Crystal record: NaAuF2 (P21/m)

NaAuF2 was derived from NaAgF2 (P21/m) by replacing Ag by Au.

Structure relaxed by PBEsol in our DFT code. Also run on that structure: the hybrid HSE06 (VASP). Relaxed separately: r2SCAN (our DFT code) and the hybrid HISS (our DFT code).

Computing times, on virtual CPUs of a shared AMD EPYC server
Method | k-points | One run
PBEsol (our DFT code) | 8×11×5 | 41 s on 1 CPU
r2SCAN (our DFT code) | 8×11×5 | 38 s on 1 CPU
HSE06 (VASP) | 8×10×6 | not given
HISS (our DFT code) | 8×10×5 | 2.9 min on 6 CPUs
One run is the wall time to compute the 8-atom cell from scratch, at fixed geometry with those k-points, plus any analysis of its bands, orbitals and charges, which differs between methods. HSE06 (VASP) takes its exact exchange from every second k-point along each axis.

The cell's proportions changed by 27% as it relaxed. A machine-learned potential finds that this structure, once disturbed, distorts and gains at least 46 meV per atom. HSE06 tends to make a metal's bands too wide and its moments too large, so a GGA is often nearer to measurement. HISS is a doubly range-separated hybrid on PBE, with exact exchange only at middle range. The density of states is a broadened average over interpolated bands, and can be 20% or more from the value at the Fermi level itself.

The crystal is monoclinic (P21/m). Its primitive cell in POSCAR format:
NaAuF2
1.0
4.4271 0 -0.4556
0 3.2018 0
-1.2794 0 7.9383
F Na Au
4 2 2
Direct
0.703 0.75 0.3997
0.297 0.25 0.6003
0.9052 0.75 0.8229
0.0948 0.25 0.1771
0.1967 0.75 0.3866
0.8033 0.25 0.6134
0.4208 0.75 0.8593
0.5792 0.25 0.1407

Property | PBEsol | HSE06 | r2SCAN | HISS
Formation energy (eV/atom) | −1.527 | n/a | −1.739 | n/a
Volume per atom (Å³) | 13.83 | n/a | 13.92 | 14.71
Density of states within 0.4 eV of E_F (states/eV per atom) | 0.29 | 0.17 | 0.26 | n/a

It has no band gap in PBEsol, and the states at the Fermi level are mainly Au d and F p. It has none in HSE06 either.

At 0 K, PBEsol finds it unstable against strain. The machine-learned potential PET-MAD-S 1.6 relaxes the crystal into a higher symmetry, or very nearly so.